Relaxed structures: LiNbO2

The amount of Co in LiNbO2 was varied, by putting it in place of one Nb atom in cells of 72, 32 and 16 atoms. In each cell the atoms and the lattice relaxed.

LiNbO2 (P63/mmc), relaxed in AM05 (SIESTA):
{"group": "P6_3/mmc", "cell": {"a": 2.897, "c": 10.47}, "sites": [["Li", "2a", 0, 0, 0], ["Nb", "2c", "1/3", "2/3", 0.25], ["O", "4f", "1/3", "2/3", 0.6239]]}

Co substituting for Nb in LiNbO2 (P63/mmc), 5.56% Co, spin-polarized, relaxed in r2SCAN (our DFT code):
{"group": "P-6m2", "cell": {"a": 8.704, "c": 10.414}, "sites": [["Co", "1a", 0, 0, 0], ["Li", "6n", 0.2173, 0.1087, 0.2463], ["Li", "6n", 0.2212, 0.4423, 0.251], ["Li", "6n", 0.5558, 0.1115, 0.2508], ["Nb", "1c", "1/3", "2/3", 0], ["Nb", "1e", "2/3", "1/3", 0], ["Nb", "3k", 0.1111, 0.2222, 0.5], ["Nb", "3k", 0.1111, 0.5556, 0.5], ["Nb", "3k", 0.4442, 0.2221, 0.5], ["Nb", "6l", 0.0022, 0.3332, 0], ["O", "2g", 0, 0, 0.3727], ["O", "2h", "1/3", "2/3", 0.3726], ["O", "2i", "2/3", "1/3", 0.3727], ["O", "6n", 0.1102, 0.5551, 0.1256], ["O", "6n", 0.1135, 0.2271, 0.1257], ["O", "6n", 0.4428, 0.2214, 0.1265], ["O", "12o", 0.0001, 0.3334, 0.373]]}

Co substituting for Nb in LiNbO2 (P63/mmc), 5.56% Co, spin-polarized, relaxed in PBEsol (our DFT code):
{"group": "P-6m2", "cell": {"a": 8.669, "c": 10.375}, "sites": [["Co", "1a", 0, 0, 0], ["Li", "6n", 0.2172, 0.1086, 0.2463], ["Li", "6n", 0.2213, 0.4426, 0.2512], ["Li", "6n", 0.5558, 0.1115, 0.2507], ["Nb", "1c", "1/3", "2/3", 0], ["Nb", "1e", "2/3", "1/3", 0], ["Nb", "3k", 0.1111, 0.2222, 0.5], ["Nb", "3k", 0.1111, 0.5556, 0.5], ["Nb", "3k", 0.4442, 0.2221, 0.5], ["Nb", "6l", 0.002, 0.3327, 0], ["O", "2g", 0, 0, 0.373], ["O", "2h", "1/3", "2/3", 0.3728], ["O", "2i", "2/3", "1/3", 0.373], ["O", "6n", 0.1101, 0.5551, 0.1254], ["O", "6n", 0.1131, 0.2263, 0.1258], ["O", "6n", 0.443, 0.2215, 0.1262], ["O", "12o", 0, 0.3334, 0.3732]]}

Co substituting for Nb in LiNbO2 (P63/mmc), 5.56% Co, spin-polarized, relaxed in r2SCAN+rVV10 (our DFT code):
{"group": "P-6m2", "cell": {"a": 8.684, "c": 10.359}, "sites": [["Co", "1a", 0, 0, 0], ["Li", "6n", 0.2173, 0.1086, 0.2464], ["Li", "6n", 0.2212, 0.4424, 0.251], ["Li", "6n", 0.5558, 0.1115, 0.2507], ["Nb", "1c", "1/3", "2/3", 0], ["Nb", "1e", "2/3", "1/3", 0], ["Nb", "3k", 0.1111, 0.2222, 0.5], ["Nb", "3k", 0.1111, 0.5556, 0.5], ["Nb", "3k", 0.4442, 0.2221, 0.5], ["Nb", "6l", 0.0022, 0.333, 0], ["O", "2g", 0, 0, 0.372], ["O", "2h", "1/3", "2/3", 0.3719], ["O", "2i", "2/3", "1/3", 0.3721], ["O", "6n", 0.1101, 0.5551, 0.1263], ["O", "6n", 0.1134, 0.2268, 0.1263], ["O", "6n", 0.4429, 0.2214, 0.1271], ["O", "12o", 0.0001, 0.3334, 0.3723]]}

Co substituting for Nb in LiNbO2 (P63/mmc), 5.56% Co, spin-polarized, relaxed in HISS (our DFT code):
{"group": "P-6m2", "cell": {"a": 8.654, "c": 10.37}, "sites": [["Co", "1a", 0, 0, 0], ["Li", "6n", 0.2172, 0.1086, 0.2461], ["Li", "6n", 0.2208, 0.4417, 0.2512], ["Li", "6n", 0.5558, 0.1115, 0.251], ["Nb", "1c", "1/3", "2/3", 0], ["Nb", "1e", "2/3", "1/3", 0], ["Nb", "3k", 0.1111, 0.2222, 0.5], ["Nb", "3k", 0.1111, 0.5556, 0.5], ["Nb", "3k", 0.4442, 0.2221, 0.5], ["Nb", "6l", 0.0033, 0.3343, 0], ["O", "2g", 0, 0, 0.3739], ["O", "2h", "1/3", "2/3", 0.374], ["O", "2i", "2/3", "1/3", 0.374], ["O", "6n", 0.1102, 0.5551, 0.1242], ["O", "6n", 0.1153, 0.2305, 0.1248], ["O", "6n", 0.4422, 0.2211, 0.1248], ["O", "12o", 0, 0.3335, 0.3744]]}

Co substituting for Nb in LiNbO2 (P63/mmc), 12.5% Co, spin-polarized, relaxed in r2SCAN (our DFT code):
{"group": "P-6m2", "cell": {"a": 5.792, "c": 10.389}, "sites": [["Co", "1a", 0, 0, 0], ["Li", "2h", "1/3", "2/3", 0.2512], ["Li", "6n", 0.328, 0.164, 0.2478], ["Nb", "1f", "2/3", "1/3", 0.5], ["Nb", "3j", 0.0064, 0.5032, 0], ["Nb", "3k", 0.1667, 0.3334, 0.5], ["O", "2g", 0, 0, 0.3722], ["O", "2i", "2/3", "1/3", 0.1258], ["O", "6n", 0.0001, 0.5001, 0.3725], ["O", "6n", 0.1691, 0.3382, 0.1247]]}

Co substituting for Nb in LiNbO2 (P63/mmc), 12.5% Co, spin-polarized, relaxed in PBEsol (our DFT code):
{"group": "P-6m2", "cell": {"a": 5.769, "c": 10.35}, "sites": [["Co", "1a", 0, 0, 0], ["Li", "2h", "1/3", "2/3", 0.2515], ["Li", "6n", 0.3279, 0.164, 0.2476], ["Nb", "1f", "2/3", "1/3", 0.5], ["Nb", "3j", 0.006, 0.503, 0], ["Nb", "3k", 0.1667, 0.3334, 0.5], ["O", "2g", 0, 0, 0.3724], ["O", "2i", "2/3", "1/3", 0.1254], ["O", "6n", 0, 0.5, 0.3727], ["O", "6n", 0.1695, 0.3391, 0.1246]]}

Co substituting for Nb in LiNbO2 (P63/mmc), 12.5% Co, spin-polarized, relaxed in r2SCAN+rVV10 (our DFT code):
{"group": "P-6m2", "cell": {"a": 5.778, "c": 10.335}, "sites": [["Co", "1a", 0, 0, 0], ["Li", "2h", "1/3", "2/3", 0.2511], ["Li", "6n", 0.3279, 0.1639, 0.2478], ["Nb", "1f", "2/3", "1/3", 0.5], ["Nb", "3j", 0.0063, 0.5031, 0], ["Nb", "3k", 0.1667, 0.3334, 0.5], ["O", "2g", 0, 0, 0.3716], ["O", "2i", "2/3", "1/3", 0.1264], ["O", "6n", 0.0001, 0.5, 0.3718], ["O", "6n", 0.169, 0.3379, 0.1253]]}

Co substituting for Nb in LiNbO2 (P63/mmc), 12.5% Co, spin-polarized, relaxed in HISS (our DFT code):
{"group": "P-6m2", "cell": {"a": 5.761, "c": 10.352}, "sites": [["Co", "1a", 0, 0, 0], ["Li", "2h", "1/3", "2/3", 0.2512], ["Li", "6n", 0.3279, 0.164, 0.2481], ["Nb", "1f", "2/3", "1/3", 0.5], ["Nb", "3j", 0.0091, 0.5046, 0], ["Nb", "3k", 0.1667, 0.3334, 0.5], ["O", "2g", 0, 0, 0.3736], ["O", "2i", "2/3", "1/3", 0.1239], ["O", "6n", 0, 0.5, 0.374], ["O", "6n", 0.171, 0.342, 0.1239]]}

Co substituting for Nb in LiNbO2 (P63/mmc), 25% Co, spin-polarized, relaxed in r2SCAN (our DFT code):
16
Lattice="2.8955 0 0 -1.4478 2.5076 0 0 0 20.6247" pbc="T T T"
Li 0 0 0.259
O 1.448 0.836 1.361
Co 0 1.672 2.578
O 1.448 0.836 3.795
Li 0 0 4.897
O 0 1.672 6.396
Nb 1.448 0.836 7.672
O 0 1.672 8.993
Li 0 0 10.275
O 1.448 0.836 11.566
Nb 0 1.672 12.89
O 1.448 0.836 14.215
Li 0 0 15.506
O 0 1.672 16.788
Nb 1.448 0.836 18.109
O 0 1.672 19.385

Co substituting for Nb in LiNbO2 (P63/mmc), 25% Co, spin-polarized, relaxed in PBEsol (our DFT code):
16
Lattice="2.8842 0 0 -1.4421 2.4978 0 0 0 20.5528" pbc="T T T"
Li 0 0 0.251
O 1.442 0.833 1.351
Co 0 1.665 2.569
O 1.442 0.833 3.787
Li 0 0 4.888
O 0 1.665 6.377
Nb 1.442 0.833 7.649
O 0 1.665 8.961
Li 0 0 10.241
O 1.442 0.833 11.528
Nb 0 1.665 12.846
O 1.442 0.833 14.163
Li 0 0 15.45
O 0 1.665 16.73
Nb 1.442 0.833 18.042
O 0 1.665 19.314

Co substituting for Nb in LiNbO2 (P63/mmc), 25% Co, spin-polarized, relaxed in r2SCAN+rVV10 (our DFT code):
16
Lattice="2.8879 0 0 -1.444 2.501 0 0 0 20.5093" pbc="T T T"
Li 0 0 0.245
O 1.444 0.834 1.349
Co 0 1.667 2.564
O 1.444 0.834 3.778
Li 0 0 4.882
O 0 1.667 6.347
Nb 1.444 0.834 7.627
O 0 1.667 8.948
Li 0 0 10.217
O 1.444 0.834 11.493
Nb 0 1.667 12.818
O 1.444 0.834 14.143
Li 0 0 15.419
O 0 1.667 16.689
Nb 1.444 0.834 18.01
O 0 1.667 19.289

Co substituting for Nb in LiNbO2 (P63/mmc), 25% Co, spin-polarized, relaxed in AM05 (SIESTA):
16
Lattice="2.8884 0 0 -1.4442 2.5015 0 0 0 20.6984" pbc="T T T"
Li 0 0 0.243
O 1.444 0.834 1.364
Co 0 1.668 2.587
O 1.444 0.834 3.811
Li 0 0 4.931
O 0 1.668 6.418
Nb 1.444 0.834 7.697
O 0 1.668 9.014
Li 0 0 10.31
O 1.444 0.834 11.615
Nb 0 1.668 12.936
O 1.444 0.834 14.258
Li 0 0 15.563
O 0 1.668 16.859
Nb 1.444 0.834 18.176
O 0 1.668 19.455
